Crystal record: NbVMoSi2 (Cmmm)

NbVMoSi2 was derived from Ta2MoSi2 (P4/mbm) by replacing Ta by V, then replacing V by Nb, then replacing 50% of the Nb by V in an ordered pattern.

How was it computed?
r2SCAN: meta-GGA DFT (our DFT code), gave the structure
HSE06: hybrid DFT (our DFT code), relaxed for itself
PBEsol: plane-wave DFT (VASP), relaxed for itself

Computing times, on virtual CPUs of a shared AMD EPYC server
Method | k-points | One run
r2SCAN (our DFT code) | 5×5×8 | 74 s on 1 CPU
r2SCAN (VASP) | 5×5×8 | not given
PBEsol (VASP) | 5×5×8 | not given
r2SCAN-L (VASP) | 5×5×8 | not given
LAK (VASP) | 5×5×8 | not given
HSE06 (our DFT code) | 5×5×8 | 2.1 min on 4 CPUs
HISS (our DFT code) | 5×5×8 | 2.5 min on 4 CPUs
One run is the wall time to compute the 10-atom cell from scratch, at fixed geometry with those k-points, plus any analysis of its bands, orbitals and charges, which differs between methods.

HSE06 tends to make a metal's bands too wide and its moments too large, so a GGA is often nearer to measurement. The density of states is a broadened average over interpolated bands, and can be 20% or more from the value at the Fermi level itself.

What does the calculation predict?
Formation energy (eV/atom): r2SCAN gives −0.507, HSE06 gives −0.561, PBEsol gives −0.534
Volume per atom (Å³): r2SCAN gives 14.42, HSE06 gives 14.22, PBEsol gives 14.23
Density of states within 0.4 eV of E_F (states/eV per atom): r2SCAN gives 0.66, HSE06 gives 0.45, PBEsol gives 0.73

It has no band gap in r2SCAN, and the states at the Fermi level are mainly V d and Mo d. It has none in HSE06 or HISS either.

What is known of its stability?
At 0 K, the machine-learned potential PET-MAD-S 1.6 finds no imaginary vibration in a supercell of 20 atoms. Its r2SCAN energy of mixing from Nb2MoSi2 and V2MoSi2 in the P4/mbm structure is +19 meV/atom.

Where are the atoms?
The crystal is orthorhombic (Cmmm). Its primitive cell in JSON:
{"lattice_angstrom": [[6.5114, -0.0987, 0.0], [-0.0987, 6.5114, 0.0], [0.0, 0.0, 3.4029]], "species": ["Si", "Si", "Si", "Si", "Mo", "Mo", "V", "V", "Nb", "Nb"], "fractional": [[0.362, 0.862, 0.5], [0.638, 0.138, 0.5], [0.1242, 0.3758, 0.5], [0.8758, 0.6242, 0.5], [0.0, 0.0, 0.5], [0.5, 0.5, 0.5], [0.166, 0.666, 0.0], [0.834, 0.334, 0.0], [0.3292, 0.1708, 0.0], [0.6708, 0.8292, 0.0]]}